Relaxed structures: AgGaS2

In AgGaS2, every Ga atom was replaced by Al or In. Each began in the structure of AgGaS2, and the atoms and the lattice relaxed within its symmetry.

AgAlS2 (I-42d), relaxed in LDA (CP2K):
{"group": "I-42d", "cell": {"a": 5.57, "c": 10.384}, "sites": [["Ag", "4a", 0, 0, 0], ["Al", "4b", 0, 0, 0.5], ["S", "8d", 0.2132, 0.25, 0.625]]}

AgAlS2 (I-42d), held on the lattice of AgGaS2, relaxed in r2SCAN (VASP):
{"group": "I-42d", "cell": {"a": 5.749, "c": 10.402}, "sites": [["Ag", "4a", 0, 0, 0], ["Al", "4b", 0, 0, 0.5], ["S", "8d", 0.2038, 0.25, 0.625]]}

AgAlS2 (I-42d), held on the lattice of AgGaS2, relaxed in LDA (CP2K):
{"group": "I-42d", "cell": {"a": 5.599, "c": 10.449}, "sites": [["Ag", "4a", 0, 0, 0], ["Al", "4b", 0, 0, 0.5], ["S", "8d", 0.2125, 0.25, 0.625]]}
